Relaxed structures: Hf2Ga

In Hf2Ga, a fraction x of the Ga atoms was replaced by Al. Every composition used one cell of 12 atoms with 4 of these sites, and the atoms and the lattice relaxed.

Hf4AlGa (I422), relaxed in PBE (VASP):
{"group": "I422", "cell": {"a": 6.764, "c": 5.268}, "sites": [["Al", "2b", 0, 0, 0.5], ["Ga", "2a", 0, 0, 0], ["Hf", "8j", 0.1527, 0.3473, 0.75]]}

Hf2Al (I4/mcm), relaxed in PBE (VASP):
{"group": "I4/mcm", "cell": {"a": 6.823, "c": 5.258}, "sites": [["Al", "4a", 0, 0, 0.25], ["Hf", "8h", 0.1516, 0.3484, 0]]}
